Monoclinic Tl2ZrCl4Br2 from first principles

The starting structure is a calculated one from the Alexandria database (agm004565394).

Method
r2SCAN: meta-GGA DFT (our DFT code), gave the structure
HSE06: hybrid DFT (our DFT code), at the r2SCAN geometry
PBEsol: plane-wave DFT (our DFT code), relaxed for itself

Computing times, on virtual CPUs of a shared AMD EPYC server
Method | k-points | One run
r2SCAN (our DFT code) | 5×5×5 | 66 s on 1 CPU
PBEsol (our DFT code) | 5×5×5 | 40 s on 1 CPU
rSCAN (VASP) | 5×5×5 | not given
HSE06 (our DFT code) | 3×3×3 | 51 s on 1 CPU
DSH (VASP) | 3×3×3 | not given
One run is the wall time to compute the 9-atom cell from scratch, at fixed geometry with those k-points, plus any analysis of its bands, orbitals and charges, which differs between methods. One run of DSH (VASP) leaves out the run for its permittivity.

Spin-orbit coupling is left out of the properties listed below, though the crystal holds Tl. The formation energy's elemental references include the Br2 molecule.

Properties
Band gap (eV): r2SCAN gives 3.35, HSE06 gives 4.05, PBEsol gives 2.84
Formation energy (eV/atom): r2SCAN gives −1.687, PBEsol gives −1.463
Volume per atom (Å³): r2SCAN gives 30.41, PBEsol gives 29.19
Bulk modulus (GPa): PBEsol gives 11

In r2SCAN the gap is indirect; the valence edge is mainly Br p and Cl p; the conduction edge is mainly Zr d. The hybrid DSH in the program VASP disagrees on the band gap, giving 5.23 eV.

Stability
At 0 K, r2SCAN finds no imaginary vibration at the zone centre, though the machine-learned potential PET-OMAD-S finds it unstable against strain.

Structure
The crystal is monoclinic (C2/m). Its primitive cell in JSON:
{"lattice_angstrom": [[6.4042, -3.5659, 0.0446], [6.4042, 3.5659, 0.0446], [-4.2001, 0.0, 5.9636]], "species": ["Cl", "Cl", "Cl", "Cl", "Br", "Br", "Zr", "Tl", "Tl"], "fractional": [[0.7871, 0.2739, 0.7941], [0.2129, 0.7261, 0.2059], [0.7261, 0.2129, 0.2059], [0.2739, 0.7871, 0.7941], [0.2478, 0.2478, 0.31], [0.7522, 0.7522, 0.69], [0.0, 0.0, 0.0], [0.2468, 0.2468, 0.7714], [0.7532, 0.7532, 0.2286]]}